Relaxed structures: YCu3Ga2

In YCu3Ga2, one Ga atom in 12 was replaced by Si or Ge. All runs used one cell of 36 atoms, in which the atoms and the lattice relaxed.

YCu3Ga2 (P63/mmc), relaxed in r2SCAN:
{"group": "P6_3/mmc", "cell": {"a": 4.103, "c": 13.186}, "sites": [["Cu", "2a", 0, 0, 0], ["Cu", "4f", "1/3", "2/3", 0.0829], ["Ga", "4f", "1/3", "2/3", 0.6068], ["Y", "2b", 0, 0, 0.25]]}

YCu3Ga2 (P63/mmc), relaxed in r2SCAN+D3(BJ)-ATM:
{"group": "P6_3/mmc", "cell": {"a": 4.089, "c": 13.114}, "sites": [["Cu", "2a", 0, 0, 0], ["Cu", "4f", "1/3", "2/3", 0.5831], ["Ga", "4f", "1/3", "2/3", 0.1072], ["Y", "2b", 0, 0, 0.25]]}

YCu3Ga2 (P63/mmc), relaxed in HSE06:
{"group": "P6_3/mmc", "cell": {"a": 4.149, "c": 13.235}, "sites": [["Cu", "2a", 0, 0, 0], ["Cu", "4f", "1/3", "2/3", 0.5845], ["Ga", "4f", "1/3", "2/3", 0.1065], ["Y", "2b", 0, 0, 0.25]]}

Si substituting for Ga in YCu3Ga2 (P63/mmc), 1 in 12, relaxed in r2SCAN:
{"group": "P31m", "cell": {"a": 7.091, "c": 13.179}, "sites": [["Cu", "1a", 0, 0, 0.5783], ["Cu", "1a", 0, 0, 0.914], ["Cu", "2b", "1/3", "2/3", 0.5837], ["Cu", "2b", "1/3", "2/3", 0.919], ["Cu", "3c", 0, 0.3323, 0.0003], ["Cu", "3c", 0, 0.3353, 0.4984], ["Cu", "3c", 0, 0.6652, 0.0835], ["Cu", "3c", 0, 0.6742, 0.4149], ["Ga", "1a", 0, 0, 0.1032], ["Ga", "2b", "1/3", "2/3", 0.1093], ["Ga", "2b", "1/3", "2/3", 0.3941], ["Ga", "3c", 0, 0.6655, 0.6068], ["Ga", "3c", 0, 0.6659, 0.8935], ["Si", "1a", 0, 0, 0.3957], ["Y", "3c", 0, 0.3276, 0.251], ["Y", "3c", 0, 0.3322, 0.7504]]}

Si substituting for Ga in YCu3Ga2 (P63/mmc), 1 in 12, relaxed in PBEsol:
{"group": "P31m", "cell": {"a": 7.065, "c": 12.995}, "sites": [["Cu", "1a", 0, 0, 0.5806], ["Cu", "1a", 0, 0, 0.9122], ["Cu", "2b", "1/3", "2/3", 0.5848], ["Cu", "2b", "1/3", "2/3", 0.9181], ["Cu", "3c", 0, 0.3321, 0.0003], ["Cu", "3c", 0, 0.3349, 0.4984], ["Cu", "3c", 0, 0.6649, 0.0847], ["Cu", "3c", 0, 0.6735, 0.4134], ["Ga", "1a", 0, 0, 0.1037], ["Ga", "2b", "1/3", "2/3", 0.1112], ["Ga", "2b", "1/3", "2/3", 0.3925], ["Ga", "3c", 0, 0.6657, 0.6081], ["Ga", "3c", 0, 0.6658, 0.8921], ["Si", "1a", 0, 0, 0.3956], ["Y", "3c", 0, 0.3264, 0.2509], ["Y", "3c", 0, 0.3325, 0.7504]]}

Si substituting for Ga in YCu3Ga2 (P63/mmc), 1 in 12, relaxed in r2SCAN+D3(BJ)-ATM:
{"group": "P31m", "cell": {"a": 7.066, "c": 13.109}, "sites": [["Cu", "1a", 0, 0, 0.0862], ["Cu", "1a", 0, 0, 0.4211], ["Cu", "2b", "1/3", "2/3", 0.0812], ["Cu", "2b", "1/3", "2/3", 0.4162], ["Cu", "3c", 0, 0.3261, 0.5853], ["Cu", "3c", 0, 0.3348, 0.9163], ["Cu", "3c", 0, 0.6649, 0.5016], ["Cu", "3c", 0, 0.6677, 0.9997], ["Ga", "1a", 0, 0, 0.8966], ["Ga", "2b", "1/3", "2/3", 0.6063], ["Ga", "2b", "1/3", "2/3", 0.8903], ["Ga", "3c", 0, 0.3341, 0.1069], ["Ga", "3c", 0, 0.3345, 0.3929], ["Si", "1a", 0, 0, 0.6043], ["Y", "3c", 0, 0.6678, 0.2497], ["Y", "3c", 0, 0.6725, 0.749]]}

Si substituting for Ga in YCu3Ga2 (P63/mmc), 1 in 12, relaxed in HSE06:
{"group": "P31m", "cell": {"a": 7.167, "c": 13.229}, "sites": [["Cu", "1a", 0, 0, 0.5774], ["Cu", "1a", 0, 0, 0.9113], ["Cu", "2b", "1/3", "2/3", 0.5853], ["Cu", "2b", "1/3", "2/3", 0.9175], ["Cu", "3c", 0, 0.3324, 0.0003], ["Cu", "3c", 0, 0.336, 0.4983], ["Cu", "3c", 0, 0.665, 0.0857], ["Cu", "3c", 0, 0.6751, 0.4137], ["Ga", "1a", 0, 0, 0.1016], ["Ga", "2b", "1/3", "2/3", 0.1094], ["Ga", "2b", "1/3", "2/3", 0.3946], ["Ga", "3c", 0, 0.6656, 0.607], ["Ga", "3c", 0, 0.6658, 0.8941], ["Si", "1a", 0, 0, 0.3936], ["Y", "3c", 0, 0.3267, 0.2511], ["Y", "3c", 0, 0.3321, 0.7505]]}

Ge substituting for Ga in YCu3Ga2 (P63/mmc), 1 in 12, relaxed in r2SCAN:
{"group": "P31m", "cell": {"a": 7.105, "c": 13.183}, "sites": [["Cu", "1a", 0, 0, 0.0856], ["Cu", "1a", 0, 0, 0.4225], ["Cu", "2b", "1/3", "2/3", 0.0828], ["Cu", "2b", "1/3", "2/3", 0.4158], ["Cu", "3c", 0, 0.3301, 0.583], ["Cu", "3c", 0, 0.3338, 0.9159], ["Cu", "3c", 0, 0.6623, 0.4996], ["Cu", "3c", 0, 0.6669, 0.0001], ["Ga", "1a", 0, 0, 0.8962], ["Ga", "2b", "1/3", "2/3", 0.6057], ["Ga", "2b", "1/3", "2/3", 0.8929], ["Ga", "3c", 0, 0.3336, 0.3922], ["Ga", "3c", 0, 0.3337, 0.1061], ["Ge", "1a", 0, 0, 0.6117], ["Y", "3c", 0, 0.6672, 0.7501], ["Y", "3c", 0, 0.6674, 0.2495]]}

Ge substituting for Ga in YCu3Ga2 (P63/mmc), 1 in 12, relaxed in PBEsol:
{"group": "P31m", "cell": {"a": 7.078, "c": 13.002}, "sites": [["Cu", "1a", 0, 0, 0.0866], ["Cu", "1a", 0, 0, 0.4209], ["Cu", "2b", "1/3", "2/3", 0.0839], ["Cu", "2b", "1/3", "2/3", 0.4145], ["Cu", "3c", 0, 0.3304, 0.5844], ["Cu", "3c", 0, 0.3338, 0.9148], ["Cu", "3c", 0, 0.6626, 0.4997], ["Cu", "3c", 0, 0.6669, 0], ["Ga", "1a", 0, 0, 0.8948], ["Ga", "2b", "1/3", "2/3", 0.6071], ["Ga", "2b", "1/3", "2/3", 0.8915], ["Ga", "3c", 0, 0.3335, 0.391], ["Ga", "3c", 0, 0.3338, 0.1075], ["Ge", "1a", 0, 0, 0.6123], ["Y", "3c", 0, 0.6673, 0.7501], ["Y", "3c", 0, 0.6675, 0.2495]]}

Ge substituting for Ga in YCu3Ga2 (P63/mmc), 1 in 12, relaxed in r2SCAN+D3(BJ)-ATM:
{"group": "P31m", "cell": {"a": 7.081, "c": 13.111}, "sites": [["Cu", "1a", 0, 0, 0.5781], ["Cu", "1a", 0, 0, 0.9142], ["Cu", "2b", "1/3", "2/3", 0.5842], ["Cu", "2b", "1/3", "2/3", 0.9169], ["Cu", "3c", 0, 0.3331, 0.9999], ["Cu", "3c", 0, 0.3374, 0.5004], ["Cu", "3c", 0, 0.6662, 0.0844], ["Cu", "3c", 0, 0.6696, 0.4168], ["Ga", "1a", 0, 0, 0.1041], ["Ga", "2b", "1/3", "2/3", 0.1075], ["Ga", "2b", "1/3", "2/3", 0.3938], ["Ga", "3c", 0, 0.6662, 0.8936], ["Ga", "3c", 0, 0.6663, 0.6081], ["Ge", "1a", 0, 0, 0.3883], ["Y", "3c", 0, 0.3326, 0.7505], ["Y", "3c", 0, 0.3327, 0.2498]]}

Ge substituting for Ga in YCu3Ga2 (P63/mmc), 1 in 12, relaxed in HSE06:
{"group": "P31m", "cell": {"a": 7.181, "c": 13.232}, "sites": [["Cu", "1a", 0, 0, 0.088], ["Cu", "1a", 0, 0, 0.4218], ["Cu", "2b", "1/3", "2/3", 0.0841], ["Cu", "2b", "1/3", "2/3", 0.4143], ["Cu", "3c", 0, 0.3297, 0.5847], ["Cu", "3c", 0, 0.334, 0.914], ["Cu", "3c", 0, 0.6627, 0.5001], ["Cu", "3c", 0, 0.667, 0], ["Ga", "1a", 0, 0, 0.8974], ["Ga", "2b", "1/3", "2/3", 0.6053], ["Ga", "2b", "1/3", "2/3", 0.8927], ["Ga", "3c", 0, 0.3338, 0.3922], ["Ga", "3c", 0, 0.3339, 0.1056], ["Ge", "1a", 0, 0, 0.6122], ["Y", "3c", 0, 0.6676, 0.2494], ["Y", "3c", 0, 0.6682, 0.7499]]}
